Relaxed structures: CoNi12Cu3

In CoNi12Cu3, every Cu atom was replaced by Li, Ag or Au. Each began in the structure of CoNi12Cu3, and the atoms and the lattice relaxed within its symmetry.

CoNi12Cu3 (P4/mmm), spin-polarized, relaxed in PBEsol (our DFT code):
{"group": "P4/mmm", "cell": {"a": 3.478, "c": 13.932}, "sites": [["Co", "1a", 0, 0, 0], ["Cu", "1b", 0, 0, 0.5], ["Cu", "2g", 0, 0, 0.2494], ["Ni", "1c", 0.5, 0.5, 0], ["Ni", "1d", 0.5, 0.5, 0.5], ["Ni", "2h", 0.5, 0.5, 0.2491], ["Ni", "4i", 0, 0.5, 0.1226], ["Ni", "4i", 0, 0.5, 0.3746]]}

CoNi12Cu3 (P4/mmm), spin-polarized, relaxed in vdW-DF2 (VASP):
{"group": "P4/mmm", "cell": {"a": 3.628, "c": 14.554}, "sites": [["Co", "1a", 0, 0, 0], ["Cu", "1b", 0, 0, 0.5], ["Cu", "2g", 0, 0, 0.249], ["Ni", "1c", 0.5, 0.5, 0], ["Ni", "1d", 0.5, 0.5, 0.5], ["Ni", "2h", 0.5, 0.5, 0.2485], ["Ni", "4i", 0, 0.5, 0.1218], ["Ni", "4i", 0, 0.5, 0.3743]]}

CoNi12Cu3 (P4/mmm), spin-polarized, relaxed in r2SCAN+rVV10 (our DFT code):
{"group": "P4/mmm", "cell": {"a": 3.482, "c": 13.916}, "sites": [["Co", "1a", 0, 0, 0], ["Cu", "1b", 0, 0, 0.5], ["Cu", "2g", 0, 0, 0.2497], ["Ni", "1c", 0.5, 0.5, 0], ["Ni", "1d", 0.5, 0.5, 0.5], ["Ni", "2h", 0.5, 0.5, 0.2493], ["Ni", "4i", 0, 0.5, 0.1229], ["Ni", "4i", 0, 0.5, 0.3747]]}

CoNi12Cu3 (P4/mmm), spin-polarized, relaxed in HSE06 (our DFT code):
{"group": "P4/mmm", "cell": {"a": 3.556, "c": 14.03}, "sites": [["Co", "1a", 0, 0, 0], ["Cu", "1b", 0, 0, 0.5], ["Cu", "2g", 0, 0, 0.2497], ["Ni", "1c", 0.5, 0.5, 0], ["Ni", "1d", 0.5, 0.5, 0.5], ["Ni", "2h", 0.5, 0.5, 0.2504], ["Ni", "4i", 0, 0.5, 0.123], ["Ni", "4i", 0, 0.5, 0.375]]}

CoNi12Li3 (P4/mmm), spin-polarized, relaxed in PBEsol (our DFT code):
{"group": "P4/mmm", "cell": {"a": 3.467, "c": 13.831}, "sites": [["Co", "1a", 0, 0, 0], ["Li", "1b", 0, 0, 0.5], ["Li", "2g", 0, 0, 0.2508], ["Ni", "1c", 0.5, 0.5, 0], ["Ni", "1d", 0.5, 0.5, 0.5], ["Ni", "2h", 0.5, 0.5, 0.2501], ["Ni", "4i", 0, 0.5, 0.1233], ["Ni", "4i", 0, 0.5, 0.3751]]}

CoNi12Li3 (P4/mmm), spin-polarized, relaxed in HSE06 (our DFT code):
{"group": "P4/mmm", "cell": {"a": 3.541, "c": 13.909}, "sites": [["Co", "1a", 0, 0, 0], ["Li", "1b", 0, 0, 0.5], ["Li", "2g", 0, 0, 0.2512], ["Ni", "1c", 0.5, 0.5, 0], ["Ni", "1d", 0.5, 0.5, 0.5], ["Ni", "2h", 0.5, 0.5, 0.2527], ["Ni", "4i", 0, 0.5, 0.1243], ["Ni", "4i", 0, 0.5, 0.3767]]}

CoNi12Au3 (P4/mmm), spin-polarized, relaxed in PBEsol (our DFT code):
{"group": "P4/mmm", "cell": {"a": 3.599, "c": 14.394}, "sites": [["Au", "1b", 0, 0, 0.5], ["Au", "2g", 0, 0, 0.2432], ["Co", "1a", 0, 0, 0], ["Ni", "1c", 0.5, 0.5, 0], ["Ni", "1d", 0.5, 0.5, 0.5], ["Ni", "2h", 0.5, 0.5, 0.2434], ["Ni", "4i", 0, 0.5, 0.1134], ["Ni", "4i", 0, 0.5, 0.3718]]}

CoNi12Au3 (P4/mmm), spin-polarized, relaxed in vdW-DF2 (VASP):
{"group": "P4/mmm", "cell": {"a": 3.766, "c": 15.089}, "sites": [["Au", "1b", 0, 0, 0.5], ["Au", "2g", 0, 0, 0.2419], ["Co", "1a", 0, 0, 0], ["Ni", "1c", 0.5, 0.5, 0], ["Ni", "1d", 0.5, 0.5, 0.5], ["Ni", "2h", 0.5, 0.5, 0.2427], ["Ni", "4i", 0, 0.5, 0.1112], ["Ni", "4i", 0, 0.5, 0.3713]]}

CoNi12Au3 (P4/mmm), spin-polarized, relaxed in r2SCAN+rVV10 (our DFT code):
{"group": "P4/mmm", "cell": {"a": 3.617, "c": 14.342}, "sites": [["Au", "1b", 0, 0, 0.5], ["Au", "2g", 0, 0, 0.2426], ["Co", "1a", 0, 0, 0], ["Ni", "1c", 0.5, 0.5, 0], ["Ni", "1d", 0.5, 0.5, 0.5], ["Ni", "2h", 0.5, 0.5, 0.2437], ["Ni", "4i", 0, 0.5, 0.1126], ["Ni", "4i", 0, 0.5, 0.3717]]}

CoNi12Au3 (P4/mmm), held on the lattice of CoNi12Cu3, spin-polarized, relaxed in r2SCAN (our DFT code):
{"group": "P4/mmm", "cell": {"a": 3.495, "c": 13.964}, "sites": [["Au", "1b", 0, 0, 0.5], ["Au", "2g", 0, 0, 0.2428], ["Co", "1a", 0, 0, 0], ["Ni", "1c", 0.5, 0.5, 0], ["Ni", "1d", 0.5, 0.5, 0.5], ["Ni", "2h", 0.5, 0.5, 0.2432], ["Ni", "4i", 0, 0.5, 0.1132], ["Ni", "4i", 0, 0.5, 0.3717]]}

CoNi12Au3 (P4/mmm), held on the lattice of CoNi12Cu3, spin-polarized, relaxed in PBEsol (our DFT code):
{"group": "P4/mmm", "cell": {"a": 3.478, "c": 13.932}, "sites": [["Au", "1b", 0, 0, 0.5], ["Au", "2g", 0, 0, 0.2433], ["Co", "1a", 0, 0, 0], ["Ni", "1c", 0.5, 0.5, 0], ["Ni", "1d", 0.5, 0.5, 0.5], ["Ni", "2h", 0.5, 0.5, 0.2431], ["Ni", "4i", 0, 0.5, 0.1138], ["Ni", "4i", 0, 0.5, 0.3718]]}
